Relaxed structures: Zr4BN2

One point defect at a time was put into Zr4BN2: N vacancy; N interstitial. The perfect cell has 28 atoms. Its lattice was held, and the atoms relaxed.

Zr4BN2 (P21/m), relaxed in r2SCAN:
{"group": "P2_1/m", "cell": {"a": 3.324, "b": 11.186, "c": 5.621, "beta": 107.2}, "sites": [["B", "2e", 0.1079, 0.75, 0.2154], ["N", "4f", 0.365, 0.5635, 0.7297], ["Zr", "2a", 0, 0, 0], ["Zr", "2e", 0.4448, 0.75, 0.8893], ["Zr", "4f", 0.2704, 0.1154, 0.5408]]}

Zr4BN2 (started in P21/m), relaxed in PBEsol (doubtful: it relaxed to a cell whose proportions differ from the given one's by over 8%):
{"group": "Cmcm", "cell": {"a": 3.291, "b": 10.659, "c": 11.091}, "sites": [["B", "4c", 0, 0.108, 0.25], ["N", "8f", 0, 0.3645, 0.0636], ["Zr", "4a", 0, 0, 0], ["Zr", "4c", 0, 0.4449, 0.25], ["Zr", "8f", 0, 0.27, 0.6153]]}

A neutral N vacancy in Zr4BN2 (P21/m), 28-atom cell, relaxed in r2SCAN:
27
Lattice="1.6621 5.3694 0 -6.6483 0 0 3.3241 0 11.1858" pbc="T T T"
Zr -0.05 0.047 0.024
Zr -3.286 0.059 0.003
N -0.004 3.931 0.701
Zr -5.035 2.405 1.302
Zr -1.619 2.437 1.3
B -0.011 1.178 2.735
B -3.315 1.197 2.813
Zr -0.008 4.776 2.794
Zr -3.313 4.823 2.865
Zr -1.661 2.448 4.301
Zr 1.668 2.443 4.304
N -3.324 3.9 4.895
N 0.006 3.91 4.887
Zr -1.662 5.349 5.615
Zr 1.666 5.347 5.619
N -1.658 1.439 6.304
N 1.662 1.45 6.308
Zr -3.322 2.899 6.89
Zr -0.001 2.903 6.891
B -1.667 4.21 8.315
B 1.668 4.225 8.336
Zr -1.665 0.586 8.4
Zr 1.666 0.595 8.387
Zr -0.002 2.883 9.86
Zr 3.325 2.93 9.904
N -1.677 1.425 10.482
N 1.676 1.461 10.467

A neutral N vacancy in Zr4BN2 (P21/m), 28-atom cell, relaxed in PBEsol (doubtful: it relaxed to a cell whose proportions differ from the given one's by over 8%):
27
Lattice="1.6455 5.3293 0 -6.5822 0 0 3.2911 0 11.0908" pbc="T T T"
Zr -0.052 0.046 0.012
N -0.002 3.9 0.698
Zr -4.983 2.397 1.294
Zr -1.602 2.421 1.295
B -0.009 1.166 2.706
B -3.283 1.187 2.777
Zr -0.008 4.743 2.771
Zr -3.28 4.786 2.838
Zr -1.645 2.429 4.264
Zr 1.65 2.428 4.265
N -3.29 3.867 4.849
N 0.004 3.875 4.842
Zr -1.645 5.308 5.572
Zr 1.648 5.306 5.575
N -1.642 1.43 6.253
N 1.644 1.44 6.254
Zr -3.29 2.874 6.828
Zr -0.002 2.878 6.832
Zr -1.649 0.586 8.332
Zr 1.649 0.592 8.317
B -1.651 4.178 8.254
B 1.652 4.194 8.276
Zr -0.001 2.864 9.779
Zr 3.292 2.905 9.82
N -1.657 1.418 10.4
N 1.656 1.452 10.381
Zr 0.039 0.054 11.082

A neutral N interstitial in Zr4BN2 (P21/m), 28-atom cell, relaxed in r2SCAN:
29
Lattice="1.6621 5.3694 0 -6.6483 0 0 3.3241 0 11.1858" pbc="T T T"
Zr -3.325 0.088 0.026
Zr -0.002 0.102 0.045
N -3.32 4.025 0.682
N -0.01 4.001 0.657
Zr -4.957 2.583 1.21
Zr -1.7 2.576 1.207
B -0.009 1.342 2.425
B -3.333 1.18 2.699
Zr -3.359 4.812 2.809
Zr 0.031 4.789 2.791
N -0.004 0.786 3.76
Zr -1.65 2.38 4.257
Zr 1.652 2.354 4.279
N -0.012 3.822 4.864
N -3.302 3.861 4.892
Zr -1.661 5.281 5.694
Zr 1.67 5.282 5.656
N -1.647 1.397 6.281
N 1.652 1.382 6.286
Zr -3.314 2.849 6.873
Zr 0.007 2.877 6.9
B -1.662 4.218 8.209
B 1.667 4.22 8.323
Zr -1.663 0.59 8.398
Zr 1.67 0.588 8.395
Zr -0.002 2.966 9.848
Zr 3.321 2.963 9.849
N -1.669 1.509 10.448
N 1.665 1.508 10.447

A neutral N interstitial in Zr4BN2 (P21/m), 28-atom cell, relaxed in PBEsol (doubtful: it relaxed to a cell whose proportions differ from the given one's by over 8%):
29
Lattice="1.6455 5.3293 0 -6.5822 0 0 3.2911 0 11.0908" pbc="T T T"
Zr -3.292 0.091 0.023
Zr -0.002 0.104 0.036
N -3.288 3.998 0.675
N -0.009 3.972 0.655
Zr -4.908 2.57 1.198
Zr -1.683 2.564 1.194
B -0.009 1.328 2.39
B -3.299 1.175 2.661
Zr -3.325 4.78 2.79
Zr 0.03 4.762 2.774
N -0.004 0.769 3.721
Zr 1.631 2.335 4.245
Zr -1.627 2.356 4.228
N -3.271 3.821 4.848
N -0.01 3.793 4.827
Zr -1.646 5.24 5.64
Zr 1.654 5.238 5.609
N -1.637 1.389 6.234
N 1.642 1.376 6.239
Zr -3.282 2.824 6.816
Zr 0.005 2.847 6.84
B -1.645 4.186 8.15
Zr -1.645 0.584 8.327
Zr 1.651 0.582 8.325
B 1.649 4.186 8.258
Zr -0.003 2.944 9.768
Zr 3.29 2.94 9.77
N -1.65 1.503 10.357
N 1.646 1.503 10.356
